Relaxed structures: Ir

In pure Ir, a fraction x of the Ir atoms was replaced by Rh. Every composition used one cell of 4 atoms, and the atoms and the lattice relaxed.

Ir3Rh (Pm-3m), relaxed in r2SCAN (VASP):
{"group": "Pm-3m", "cell": {"a": 3.839}, "sites": [["Ir", "3c", 0, 0.5, 0.5], ["Rh", "1a", 0, 0, 0]]}

IrRh (P4/mmm), relaxed in BLYP (SIESTA):
{"group": "P4/mmm", "cell": {"a": 2.768, "c": 3.915}, "sites": [["Ir", "1d", 0.5, 0.5, 0.5], ["Rh", "1a", 0, 0, 0]]}

Rh (Fm-3m), relaxed in BLYP (SIESTA):
{"group": "Fm-3m", "cell": {"a": 3.906}, "sites": [["Rh", "4a", 0, 0, 0]]}
